Relaxed structures: WMoS2Se2

In WMoS2Se2, every Mo atom was replaced by Ti, Sn or Re. Each began in the structure of WMoS2Se2, and the atoms and the lattice relaxed within its symmetry.

WMoS2Se2 (P-6m2), relaxed in LDA (GPAW):
{"group": "P-6m2", "cell": {"a": 3.183, "c": 12.404}, "sites": [["Mo", "1b", 0, 0, 0.5], ["S", "2h", "1/3", "2/3", 0.3766], ["Se", "2g", 0, 0, 0.1363], ["W", "1c", "1/3", "2/3", 0]]}

WMoS2Se2 (P-6m2), relaxed in r2SCAN+rVV10 (VASP):
{"group": "P-6m2", "cell": {"a": 3.236, "c": 12.778}, "sites": [["Mo", "1b", 0, 0, 0.5], ["S", "2h", "1/3", "2/3", 0.3798], ["Se", "2g", 0, 0, 0.1321], ["W", "1c", "1/3", "2/3", 0]]}

WTiS2Se2 (P-6m2), relaxed in r2SCAN+D3(BJ) (VASP):
{"group": "P-6m2", "cell": {"a": 3.315, "c": 12.458}, "sites": [["S", "2h", "1/3", "2/3", 0.3798], ["Se", "2g", 0, 0, 0.1331], ["Ti", "1b", 0, 0, 0.5], ["W", "1c", "1/3", "2/3", 0]]}

WTiS2Se2 (P-6m2), relaxed in rev-vdW-DF2 (VASP):
{"group": "P-6m2", "cell": {"a": 3.313, "c": 12.434}, "sites": [["S", "2h", "1/3", "2/3", 0.3786], ["Se", "2g", 0, 0, 0.1353], ["Ti", "1b", 0, 0, 0.5], ["W", "1c", "1/3", "2/3", 0]]}

WTiS2Se2 (P-6m2), relaxed in LDA (SIESTA):
{"group": "P-6m2", "cell": {"a": 3.272, "c": 11.946}, "sites": [["S", "2h", "1/3", "2/3", 0.3747], ["Se", "2g", 0, 0, 0.1412], ["Ti", "1b", 0, 0, 0.5], ["W", "1c", "1/3", "2/3", 0]]}

WSnS2Se2 (P-6m2), unstable to distortion according to a learned potential, relaxed in r2SCAN+D3(BJ) (VASP):
{"group": "P-6m2", "cell": {"a": 3.439, "c": 12.55}, "sites": [["S", "2h", "1/3", "2/3", 0.3711], ["Se", "2g", 0, 0, 0.1289], ["Sn", "1b", 0, 0, 0.5], ["W", "1c", "1/3", "2/3", 0]]}

WSnS2Se2 (P-6m2), unstable to distortion according to a learned potential, relaxed in rev-vdW-DF2 (VASP):
{"group": "P-6m2", "cell": {"a": 3.455, "c": 12.433}, "sites": [["S", "2h", "1/3", "2/3", 0.368], ["Se", "2g", 0, 0, 0.1313], ["Sn", "1b", 0, 0, 0.5], ["W", "1c", "1/3", "2/3", 0]]}

WSnS2Se2 (P-6m2), unstable to distortion according to a learned potential, relaxed in LDA (SIESTA):
{"group": "P-6m2", "cell": {"a": 3.42, "c": 11.946}, "sites": [["S", "2h", "1/3", "2/3", 0.362], ["Se", "2g", 0, 0, 0.1368], ["Sn", "1b", 0, 0, 0.5], ["W", "1c", "1/3", "2/3", 0]]}

WReS2Se2 (P-6m2), unstable to distortion according to a learned potential, relaxed in r2SCAN+D3(BJ) (VASP):
{"group": "P-6m2", "cell": {"a": 3.295, "c": 12.453}, "sites": [["Re", "1b", 0, 0, 0.5], ["S", "2h", "1/3", "2/3", 0.3844], ["Se", "2g", 0, 0, 0.1339], ["W", "1c", "1/3", "2/3", 0]]}

WReS2Se2 (P-6m2), unstable to distortion according to a learned potential, relaxed in LDA (GPAW):
{"group": "P-6m2", "cell": {"a": 3.229, "c": 12.145}, "sites": [["Re", "1b", 0, 0, 0.5], ["S", "2h", "1/3", "2/3", 0.3802], ["Se", "2g", 0, 0, 0.1378], ["W", "1c", "1/3", "2/3", 0]]}

WReS2Se2 (P-6m2), unstable to distortion according to a learned potential, relaxed in r2SCAN+rVV10 (VASP):
{"group": "P-6m2", "cell": {"a": 3.296, "c": 12.525}, "sites": [["Re", "1b", 0, 0, 0.5], ["S", "2h", "1/3", "2/3", 0.3849], ["Se", "2g", 0, 0, 0.133], ["W", "1c", "1/3", "2/3", 0]]}
